Relaxed structures: AgCu2Sb

In AgCu2Sb at 6 GPa, every Sb atom was replaced by Ge or In. Each began in the structure of AgCu2Sb, and the atoms and the lattice relaxed at 6 GPa within its symmetry.

AgCu2Ge (F-43m), at 6 GPa, relaxed in r2SCAN (VASP):
{"group": "F-43m", "cell": {"a": 6.021}, "sites": [["Ag", "4d", 0.25, 0.25, 0.75], ["Cu", "4b", 0, 0, 0.5], ["Cu", "4c", 0.25, 0.25, 0.25], ["Ge", "4a", 0, 0, 0]]}

AgCu2Ge (F-43m), at 6 GPa, relaxed in PBEsol (Quantum ESPRESSO):
{"group": "F-43m", "cell": {"a": 5.982}, "sites": [["Ag", "4d", 0.25, 0.25, 0.75], ["Cu", "4b", 0, 0, 0.5], ["Cu", "4c", 0.25, 0.25, 0.25], ["Ge", "4a", 0, 0, 0]]}

AgCu2Ge (F-43m), at 6 GPa, relaxed in LDA (GPAW):
{"group": "F-43m", "cell": {"a": 5.931}, "sites": [["Ag", "4d", 0.25, 0.25, 0.75], ["Cu", "4b", 0, 0, 0.5], ["Cu", "4c", 0.25, 0.25, 0.25], ["Ge", "4a", 0, 0, 0]]}

AgCu2In (F-43m), at 6 GPa, relaxed in LDA (GPAW):
{"group": "F-43m", "cell": {"a": 6.076}, "sites": [["Ag", "4d", 0.25, 0.25, 0.75], ["Cu", "4b", 0, 0, 0.5], ["Cu", "4c", 0.25, 0.25, 0.25], ["In", "4a", 0, 0, 0]]}
